Hexagonal MgZrInC from first principles

The starting structure is that of Sc2InC (P6_3/mmc), with Sc replaced by equal parts of Mg and Zr in one ordered arrangement.

Method
The geometry is from r2SCAN (VASP, 520 eV cutoff) under symmetry constraints. Values from PBEsol (VASP) and the machine-learned potential SevenNet-l3i5 follow a separate relaxation.

Computing times, on virtual CPUs of a shared Intel Xeon server
Method | k-points | One run
r2SCAN (VASP) | 13×13×3 | not given
r2SCAN (GPAW) | 13×13×3 | 2.2 min on 8 CPUs
PBEsol (VASP) | 13×13×3 | not given
LAK (VASP) | 13×13×3 | not given
SevenNet-l3i5 | n/a | under 1 s on 1 CPU
One run is the wall time to compute the 8-atom cell from scratch, at fixed geometry with those k-points, plus any analysis of its bands, orbitals and charges, which differs between methods.

The formation energy's elemental references include diamond-cubic C. The density of states is a broadened average over interpolated bands, and can be 20% or more from the value at the Fermi level itself.

Structure
The crystal is hexagonal (P-6m2). Its primitive cell in extended XYZ format, in Å:
8
Lattice="3.3781 0 0 -1.689 2.9255 0 0 0 14.8925" pbc="T T T"
C 0 0 3.843
C 0 0 11.049
Mg 0 1.95 12.352
Mg 0 1.95 2.541
Zr 1.689 0.975 4.885
Zr 1.689 0.975 10.008
In 1.689 0.975 0
In 0 1.95 7.446

Properties
Property | r2SCAN | PBEsol | SevenNet-l3i5
Formation energy (eV/atom) | −0.404 | −0.303 | −0.285
Volume per atom (Å³) | 18.40 | 18.03 | 18.74
Bulk modulus (GPa) | n/a | n/a | 62
Density of states at E_F (states/eV per atom) | 0.30 | 0.33 | n/a

It has no band gap in r2SCAN, and the states at the Fermi level are mainly Zr d and In p.

Stability
At 0 K, SevenNet-l3i5 finds a vibration that is very soft or unstable.